Cubic Ca2ZrRuO6 from first principles

Ca2ZrRuO6 was modelled from Sr2ZrRuO6 (I4/m; itself made from SrZrO3 by substitution) by replacing Sr by Ba, then replacing Ba by Ca.

Structure relaxed by PBEsol in the program GPAW. Also run on that structure: SCAN (VASP). Relaxed separately: the machine-learned potential SevenNet-0.

Computing times, on virtual CPUs of a shared server
Method | k-points | One run
PBEsol (GPAW) | 8×8×8 | 2.5 min on 8 CPUs
SCAN (VASP) | 8×8×8 | not given
SevenNet-0 | n/a | 1.1 s on 1 CPU
One run is the wall time to compute the 10-atom cell from scratch, at fixed geometry with those k-points, plus any analysis of its bands, orbitals and charges, which differs between methods.

A machine-learned potential finds that this structure, once disturbed, distorts and gains at least 85 meV per atom. The density of states is a broadened average over interpolated bands, and can be 20% or more from the value at the Fermi level itself. PBEsol often misses the gap of magnetic compounds like this one. The spins were started parallel, and another order may lie lower.

The crystal is cubic (Fm-3m). Its primitive cell in fractional coordinates:
a, b, c = 5.609, 5.609, 5.609 Å; α, β, γ = 120°, 120°, 90°
O 0.256 0.744 0
O 0.744 0.744 0.4879
O 0.256 0.256 0.5121
O 0.744 0.256 0
O 0.256 0.256 0
O 0.744 0.744 0
Ca 0.75 0.25 0.5
Ca 0.25 0.75 0.5
Zr 0 0 0
Ru 0.5 0.5 0

At 0 K, SevenNet-0 finds it unstable, with imaginary vibration at the zone centre (down to 231i cm⁻¹).

Property | Method and value
Formation energy (eV/atom) | PBEsol gives −2.527, SevenNet-0 gives −2.407
Spin moment per atom (μB) | PBEsol gives 0.20, SCAN gives 0.00
Volume per atom (Å³) | PBEsol gives 12.48, SevenNet-0 gives 13.20
Density of states at E_F (states/eV per atom) | PBEsol gives 0.27, SCAN gives 0.58

It has no band gap in PBEsol, and the states at the Fermi level are mainly Ru d.